Computed properties of SrTiV2O8 (P-3m1)

This crystal was derived from SrHfV2O8 (P-3m1) by replacing Hf by Ti.

How was it computed?
The geometry is from HSE06 (our DFT code, 420 eV cutoff) under symmetry constraints. Values from r2SCAN (our DFT code) and the machine-learned potential PET-MAD-S 1.6 follow a separate relaxation.

Computing times, on virtual CPUs of a shared AMD EPYC server
Method | k-points | One run
HSE06 (our DFT code) | 6×6×4 | 42 s on 4 CPUs
r2SCAN (our DFT code) | 6×6×4 | 23 s on 1 CPU
r2SCAN+D3(BJ) (our DFT code) | 6×6×4 | 23 s on 1 CPU
MS0 (VASP) | 6×6×4 | not given
r2SCAN0 (our DFT code) | 4×4×3 | 44 s on 2 CPUs
PET-MAD-S 1.6 | n/a | under 1 s on 1 CPU
One run is the wall time to compute the 12-atom cell from scratch, at fixed geometry with those k-points, plus any analysis of its bands, orbitals and charges, which differs between methods. Semilocal runs correct the energies, forces and stresses of r2SCAN0 (our DFT code) for a coarse k-mesh, and a single run's time leaves them out.

What does the calculation predict?
Property | Method and value
Band gap (eV) | HSE06 gives 3.83, r2SCAN gives 2.67
Formation energy (eV/atom) | HSE06 gives −2.833, r2SCAN gives −2.949
Volume per atom (Å³) | HSE06 gives 14.58, r2SCAN gives 14.58, PET-MAD-S 1.6 gives 14.62
Bulk modulus (GPa) | PET-MAD-S 1.6 gives 77
Harmonic-mean electron mass (m_e) | r2SCAN gives 1.093
Shear modulus (GPa) | PET-MAD-S 1.6 gives 34

In HSE06 the gap is direct. r2SCAN0 typically makes a semiconductor's gap 0.7 eV too wide. The hybrid r2SCAN0 in our DFT code disagrees on the band gap, giving 4.91 eV.

What is known of its stability?
At 0 K, PBEsol in our DFT code finds it unstable, with imaginary vibration at the zone centre (down to 51i cm⁻¹).

Where are the atoms?
data_SrTiV2O8
_symmetry_space_group_name_H-M 'P-3m1'
_symmetry_Int_Tables_number 164
_cell_length_a 5.485
_cell_length_b 5.485
_cell_length_c 6.717
_cell_angle_alpha 90
_cell_angle_beta 90
_cell_angle_gamma 120
loop_
_atom_site_label
_atom_site_fract_x
_atom_site_fract_y
_atom_site_fract_z
O1 0.3333 0.6667 0.006
O2 0.1601 0.3203 0.3223
V1 0.3333 0.6667 0.2468
Sr1 0 0 0
Ti1 0 0 0.5

Sr has 6 O at 2.65 Å; Ti has 6 O at 1.93 Å; V has 4 O at 1.62 to 1.72 Å.